Ca2TiSiSe2O12 (C2)

Ca2TiSiSe2O12 was derived from CaGeSeO6 (P312) by replacing Ge by Ti, then replacing 50% of the Ti by Si in an ordered pattern.

Structure relaxed by HSE06 in the program VASP. Relaxed separately: r2SCAN (VASP) and the machine-learned potential MACE-MPA-0.

Computing times, on virtual CPUs of a shared Intel Xeon server
Method | k-points | One run
HSE06 (VASP) | 3×3×3 | not given
r2SCAN (VASP) | 5×5×5 | not given
MS1 (VASP) | 5×5×5 | not given
MACE-MPA-0 | n/a | under 1 s on 1 CPU
PBEsol+DMFT (w2dynamics) | 8×6×6 | 15 min on 8 CPUs
One run is the wall time to compute the 18-atom cell from scratch, at fixed geometry with those k-points, plus any analysis of its bands, orbitals and charges, which differs between methods. Semilocal runs correct the energies, forces and stresses of HSE06 (VASP) for a coarse k-mesh, and a single run's time leaves them out. DMFT's k-points and times are for primitive cells, which can have fewer atoms, and one run covers its bands and all the iterations of its loop.

The HSE06 k-mesh is coarse, which can put its gap about 0.05 eV off.

The crystal is monoclinic (C2). Its primitive cell in POSCAR format:
Ca2TiSiSe2O12
1.0
2.4152 -4.1833 0.0077
-4.8641 -0.0106 -5.0749
4.8565 0.0238 -5.0673
O Ca Si Ti Se
12 2 1 1 2
Direct
0.006 0.4689 0.8359
0.9688 0.945 0.3499
0.6331 0.1649 0.1284
0.6192 0.6476 0.6589
0.3817 0.347 0.9598
0.3812 0.8267 0.4701
0.4033 0.3716 0.3351
0.3695 0.8411 0.8524
0.0055 0.5402 0.153
0.9754 0.0299 0.6733
0.627 0.6641 0.0311
0.6263 0.1501 0.555
0.0049 0.0015 0.0003
0.9963 0.4997 0.4985
0.3333 0.5833 0.9167
0.3356 0.0856 0.4144
0.677 0.427 0.073
0.6559 0.9059 0.5941

Property | Method and value
Band gap (eV) | HSE06 gives 4.29, r2SCAN gives 2.83
Formation energy (eV/atom) | HSE06 gives −2.069, r2SCAN gives −2.186, MACE-MPA-0 gives −2.140
Volume per atom (Å³) | HSE06 gives 11.48, r2SCAN gives 11.54, MACE-MPA-0 gives 11.97
Bulk modulus (GPa) | MACE-MPA-0 gives 114

In HSE06 the gap is indirect; the conduction edge is mainly Ti d and O p. Dynamical mean-field theory (PBEsol+DMFT in w2dynamics; U = 4.6 eV and J = 0.57 eV on Ti d; a static U of 8 eV on O p and 3 eV on Se p) describes the paramagnet at 600 K. Such results depend on U and J, and a gap is typically 0.6 eV off. The paramagnet is an insulator, whose states are 1% Ti d just below the gap and 62% just above. It has a gap of about 4.2 eV and no large unscreened d moment.

At 0 K, MACE-MPA-0 finds no imaginary vibration in a supercell of 36 atoms. Its HSE06 energy of mixing from CaTiSeO6 and CaSiSeO6 in the P312 structure is +6 meV/atom.